Monoclinic Li2AlCoO4 from first principles

Li2AlCoO4 was derived from Li2InRhO4 (P2/m) by replacing In by Al, then replacing Rh by Co.

The geometry is from HSE06 (our DFT code, 420 eV cutoff) under symmetry constraints. Single-point runs followed with LDA+U (GPAW; U = 3.3 eV on Co 3d). Values from r2SCAN (our DFT code) follow a separate relaxation.

Computing times, on virtual CPUs of a shared Intel Xeon server
Method | k-points | One run
HSE06 (our DFT code) | 5×9×5 | 1.7 min on 2 CPUs
r2SCAN (our DFT code) | 5×9×5 | 80 s on 1 CPU
LDA+U (GPAW) | 5×9×5 | not given
RPA@r2SCAN (VASP) | n/a | not given
HSE06+BSE (VASP) | 5×9×5 | not given
One run is the wall time to compute the 8-atom cell from scratch, at fixed geometry with those k-points, plus any analysis of its bands, orbitals and charges, which differs between methods. The time of a method with +BSE in its name includes its semilocal bands and screening, but not the run whose gap it borrows. The RPA's time for a cell covers about twenty starts of its program, on the primitive cell and several k-meshes, which count as one run.

The properties listed below are for a state with no moment on Co.

data_Li2AlCoO4
_symmetry_space_group_name_H-M 'P2/m'
_symmetry_Int_Tables_number 10
_cell_length_a 4.824
_cell_length_b 2.794
_cell_length_c 4.972
_cell_angle_alpha 90
_cell_angle_beta 108.85
_cell_angle_gamma 90
loop_
_atom_site_label
_atom_site_fract_x
_atom_site_fract_y
_atom_site_fract_z
Li1 0 0 0
Li2 0.5 0.5 0
O1 0.2361 0 0.7173
O2 0.259 0.5 0.2843
Co1 0.5 0 0.5
Al1 0 0.5 0.5

Li has 6 O at 2.08 to 2.10 Å; Al has 6 O at 1.89 to 1.90 Å; Co has 6 O at 1.91 to 1.92 Å.

At 0 K, HSE06 finds no imaginary vibration at the zone centre. The RPA's numerical error is about 5 meV per atom in a crystal with a clear gap and 15 in one without, or at times three times that, so it doesn't resolve smaller differences. Its formation energies count from magnetic elements whose own energies can be 0.1 to 0.2 eV per atom off. In RPA@r2SCAN (VASP), at the HSE06 geometry, this crystal's formation energy from the elements is −2.363 eV/atom.

Property | HSE06 | r2SCAN | LDA+U
Band gap (eV) | 4.43 | 1.97 | 2.57
Formation energy (eV/atom) | −2.296 | −2.365 | n/a
Volume per atom (Å³) | 7.93 | 7.96 | n/a
Harmonic-mean electron mass (m_e) | n/a | 1.549 | n/a
Harmonic-mean hole mass (m_e) | n/a | 3.39 | n/a
Highest TO phonon at Γ (cm⁻¹) | 684 | 671 | n/a

In HSE06 the gap is direct. PBEsol+DMFT in the program w2dynamics has no result, as its moments came out too far above those with which the cell was relaxed. Excitons were added by the Bethe-Salpeter equation (HSE06+BSE, in VASP), on r2SCAN bands moved rigidly to the gap of HSE06. In tests, such excitons' binding energies lay 10 to 90% above those of published calculations. The ions are held still. In a polar crystal their screening weakens the real binding, at times severalfold if it is well under 1 eV. HSE06's gap is often 1 to 3 eV too narrow in a wide-gap crystal, and about 1 eV in a thin film, which puts the excitons too low by as much, and an index up to 15% too high. In HSE06+BSE, the lowest direct exciton's binding energy is 2.82 eV and the lowest bright exciton's energy is 3.83 eV. The binding energy counts from the smallest direct gap, and that exciton is dark or weak.